Relaxed structures: MgZn3S4

In MgZn3S4, one Zn atom in 12 was replaced by Cu, Cd or Au. All runs used one cell of 32 atoms, in which the atoms and the lattice relaxed.

Cu substituting for Zn in MgZn3S4 (P-43m), 1 in 12, relaxed in r2SCAN:
{"group": "I-42m", "cell": {"a": 10.875, "c": 10.928}, "sites": [["Cu", "2a", 0, 0, 0], ["Mg", "8i", 0.2478, 0.2478, 0.0004], ["S", "8i", 0.1191, 0.1191, 0.1278], ["S", "8i", 0.1226, 0.1226, 0.6274], ["S", "16j", 0.1215, 0.3777, 0.8717], ["Zn", "2b", 0, 0, 0.5], ["Zn", "4c", 0, 0.5, 0], ["Zn", "16j", 0.0009, 0.2488, 0.2499]]}

Cu substituting for Zn in MgZn3S4 (P-43m), 1 in 12, relaxed in PBEsol:
{"group": "I-42m", "cell": {"a": 10.817, "c": 10.867}, "sites": [["Cu", "2a", 0, 0, 0], ["Mg", "8i", 0.2475, 0.2475, 0.0007], ["S", "8i", 0.1181, 0.1181, 0.1277], ["S", "8i", 0.1221, 0.1221, 0.6278], ["S", "16j", 0.121, 0.378, 0.8712], ["Zn", "2b", 0, 0, 0.5], ["Zn", "4c", 0, 0.5, 0], ["Zn", "16j", 0.0011, 0.2487, 0.2497]]}

Cu substituting for Zn in MgZn3S4 (P-43m), 1 in 12, relaxed in HSE06:
{"group": "I-42m", "cell": {"a": 10.915, "c": 11.02}, "sites": [["Cu", "2a", 0, 0, 0], ["Mg", "8i", 0.247, 0.247, 0.0003], ["S", "8i", 0.1193, 0.1193, 0.1287], ["S", "8i", 0.1233, 0.1233, 0.6264], ["S", "16j", 0.1216, 0.3771, 0.8721], ["Zn", "2b", 0, 0, 0.5], ["Zn", "4c", 0, 0.5, 0], ["Zn", "16j", 0.0007, 0.249, 0.2505]]}

Cd substituting for Zn in MgZn3S4 (P-43m), 1 in 12, relaxed in r2SCAN:
{"group": "I-42m", "cell": {"a": 10.962, "c": 11.0}, "sites": [["Cd", "2a", 0, 0, 0], ["Mg", "8i", 0.2479, 0.2479, 0.4998], ["S", "8i", 0.121, 0.121, 0.6285], ["S", "8i", 0.1302, 0.1302, 0.137], ["S", "16j", 0.1202, 0.3774, 0.8731], ["Zn", "2b", 0, 0, 0.5], ["Zn", "4c", 0, 0.5, 0], ["Zn", "16j", 0.0002, 0.2526, 0.253]]}

Cd substituting for Zn in MgZn3S4 (P-43m), 1 in 12, relaxed in PBEsol:
{"group": "I-42m", "cell": {"a": 10.901, "c": 10.946}, "sites": [["Cd", "2a", 0, 0, 0], ["Mg", "8i", 0.248, 0.248, 0.4996], ["S", "8i", 0.1206, 0.1206, 0.6288], ["S", "8i", 0.1296, 0.1296, 0.1373], ["S", "16j", 0.1197, 0.3778, 0.8726], ["Zn", "2b", 0, 0, 0.5], ["Zn", "4c", 0, 0.5, 0], ["Zn", "16j", 0.0001, 0.2525, 0.253]]}

Cd substituting for Zn in MgZn3S4 (P-43m), 1 in 12, relaxed in HSE06:
{"group": "I-42m", "cell": {"a": 11.016, "c": 11.047}, "sites": [["Cd", "2a", 0, 0, 0], ["Mg", "8i", 0.2479, 0.2479, 0.4999], ["S", "8i", 0.1213, 0.1213, 0.6281], ["S", "8i", 0.13, 0.13, 0.1359], ["S", "16j", 0.1207, 0.3771, 0.8734], ["Zn", "2b", 0, 0, 0.5], ["Zn", "4c", 0, 0.5, 0], ["Zn", "16j", 0.0002, 0.2524, 0.2527]]}

Au substituting for Zn in MgZn3S4 (P-43m), 1 in 12, relaxed in r2SCAN:
{"group": "I-42m", "cell": {"a": 10.889, "c": 11.061}, "sites": [["Au", "2a", 0, 0, 0], ["Mg", "8i", 0.2471, 0.2471, 0.9997], ["S", "8i", 0.123, 0.123, 0.6257], ["S", "8i", 0.1257, 0.1257, 0.139], ["S", "16j", 0.1194, 0.3766, 0.8727], ["Zn", "2b", 0, 0, 0.5], ["Zn", "4c", 0, 0.5, 0], ["Zn", "16j", 0.0001, 0.2515, 0.7455]]}

Au substituting for Zn in MgZn3S4 (P-43m), 1 in 12, relaxed in PBEsol:
{"group": "I-42m", "cell": {"a": 10.827, "c": 11.006}, "sites": [["Au", "2a", 0, 0, 0], ["Mg", "8i", 0.2466, 0.2466, 0.9997], ["S", "8i", 0.1227, 0.1227, 0.6258], ["S", "8i", 0.1246, 0.1246, 0.1392], ["S", "16j", 0.1189, 0.3769, 0.8722], ["Zn", "2b", 0, 0, 0.5], ["Zn", "4c", 0, 0.5, 0], ["Zn", "16j", 0.0001, 0.2514, 0.7453]]}

Au substituting for Zn in MgZn3S4 (P-43m), 1 in 12, relaxed in HSE06:
{"group": "I-42m", "cell": {"a": 10.935, "c": 11.124}, "sites": [["Au", "2a", 0, 0, 0], ["Mg", "8i", 0.2469, 0.2469, 0.9996], ["S", "8i", 0.1236, 0.1236, 0.6251], ["S", "8i", 0.1253, 0.1253, 0.1381], ["S", "16j", 0.1199, 0.3763, 0.873], ["Zn", "2b", 0, 0, 0.5], ["Zn", "4c", 0, 0.5, 0], ["Zn", "16j", 0.0003, 0.2514, 0.7455]]}
